Relaxed structures: Li2TaNbO6

Biaxial strain was applied to Li2TaNbO6 in the (11-20) plane. Positive strain is tensile. The atoms and the rest of the lattice relaxed, so that the only stress is the imposed one.

Li2TaNbO6 (R3), -0.75% biaxial strain in the (11-20) plane, relaxed in PBEsol (VASP):
10
Lattice="-3.959 2.7053 2.5813 -0.4683 5.4104 0.0004 -3.9588 2.7049 -2.5807" pbc="T T T"
O -4.918 6.605 -1.572
O -4.691 3.895 -1.009
O -2.444 5.649 -0.651
Nb -0.029 0.021 -0.007
Li -1.829 2.364 -0.004
Ta -4.227 5.438 0.006
Li -6.049 7.806 0.005
O -6.173 5.646 0.647
O -4.043 7.291 0.928
O -3.808 4.588 1.661

Li2TaNbO6 (R3), -1.5% biaxial strain in the (11-20) plane, relaxed in PBEsol (VASP):
10
Lattice="-3.9291 2.6852 2.594 -0.4648 5.3695 0.001 -3.9289 2.6842 -2.5927" pbc="T T T"
O -4.883 6.545 -1.58
O -4.657 3.856 -1.011
O -2.423 5.614 -0.661
Li -1.817 2.351 -0.009
Ta -4.202 5.389 0.012
Nb -0.501 5.382 -0.012
Li -6.004 7.747 0.011
O -6.125 5.613 0.659
O -4.004 7.243 0.93
O -3.771 4.559 1.673

Li2TaNbO6 (R3), -2.25% biaxial strain in the (11-20) plane, relaxed in PBEsol (VASP):
10
Lattice="-3.8993 2.6647 2.6057 -0.4613 5.3286 0.0008 -3.8988 2.6639 -2.6042" pbc="T T T"
O -4.85 6.487 -1.588
O -4.626 3.818 -1.016
O -2.403 5.579 -0.672
Li -1.801 2.335 -0.012
Ta -4.176 5.341 0.017
Nb -0.503 5.334 -0.018
Li -5.956 7.688 0.016
O -6.077 5.578 0.672
O -3.966 7.195 0.93
O -3.736 4.53 1.683

Li2TaNbO6 (R3), -2.25% biaxial strain in the (11-20) plane, other dimensions held, relaxed in PBEsol (VASP):
10
Lattice="-3.8991 2.6643 2.5689 -0.4613 5.3286 0 -3.8991 2.6643 -2.5689" pbc="T T T"
O -4.87 6.486 -1.571
O -4.644 3.817 -1
O -2.402 5.575 -0.682
Li -1.796 2.326 -0.008
Ta -4.168 5.35 0.011
Nb -0.496 5.343 -0.012
Li -5.947 7.678 0.009
O -6.077 5.574 0.679
O -3.963 7.202 0.9
O -3.732 4.537 1.674
